Computed properties of Mg2HgO3 (C2/c)

This crystal was modelled from Mg2ZnO3 (C2/c; itself made from MgO by substitution) by replacing Zn by Hg.

The geometry is from r2SCAN (our DFT code, 500 eV cutoff) under symmetry constraints. Single-point runs followed with the hybrid HSE06 (our DFT code). Values from PBEsol (our DFT code) follow a separate relaxation.

Computing times, on virtual CPUs of a shared AMD EPYC server
Method | k-points | One run
r2SCAN (our DFT code) | 6×6×6 | 97 s on 1 CPU
PBEsol (our DFT code) | 6×6×6 | 57 s on 1 CPU
MVS (VASP) | 6×6×6 | not given
HSEsol (our DFT code) | 4×4×3 | 82 s on 1 CPU
HSE06 (our DFT code) | 3×3×3 | 56 s on 1 CPU
One run is the wall time to compute the 12-atom cell from scratch, at fixed geometry with those k-points, plus any analysis of its bands, orbitals and charges, which differs between methods. Semilocal runs correct the energies, forces and stresses of HSE06 (our DFT code) for a coarse k-mesh, and a single run's time leaves them out.

A machine-learned potential finds that this structure, once disturbed, distorts and gains at least 51 meV per atom. Spin-orbit coupling is left out of the properties listed below, though the crystal holds Hg. The HSE06 k-mesh is coarse, which can put its gap about 0.05 eV off.

Property | Method and value
Band gap (eV) | r2SCAN gives 0.26, HSE06 gives 0.99, PBEsol gives 0.00
Formation energy (eV/atom) | r2SCAN gives −1.942, PBEsol gives −1.822
Volume per atom (Å³) | r2SCAN gives 11.19, PBEsol gives 11.17
Bulk modulus (GPa) | PBEsol gives 140
Harmonic-mean electron mass (m_e) | HSE06 gives 0.246
Harmonic-mean hole mass (m_e) | HSE06 gives 0.80

The r2SCAN gap is so narrow that the bands may be crossed or inverted.

At 0 K, PBEsol finds it unstable, with imaginary vibration at the zone centre (down to 64i cm⁻¹).

data_Mg2HgO3
_symmetry_space_group_name_H-M 'C2/c'
_symmetry_Int_Tables_number 15
_cell_length_a 5.604
_cell_length_b 9.408
_cell_length_c 5.489
_cell_angle_alpha 90
_cell_angle_beta 111.88
_cell_angle_gamma 90
loop_
_atom_site_label
_atom_site_fract_x
_atom_site_fract_y
_atom_site_fract_z
O1 0.2107 0.0981 0.5158
O2 0.25 0.25 0
Mg1 0 0.0865 0.75
Mg2 0 0.2499 0.25
Hg1 0 0.5743 0.25

Mg has 6 O at 2.05 to 2.30 Å; Hg has 6 O at 2.27 to 2.56 Å.